Relaxed structures: BiSb

In BiSb, every Bi atom was replaced by P or As. Each began in the structure of BiSb, and the atoms and the lattice relaxed within its symmetry.

PSb (R3m), relaxed in PBEsol (Quantum ESPRESSO):
{"group": "R3m", "cell": {"a": 3.922, "c": 10.095}, "sites": [["P", "3a", 0, 0, 0.2657], ["Sb", "3a", 0, 0, 0.7343]]}
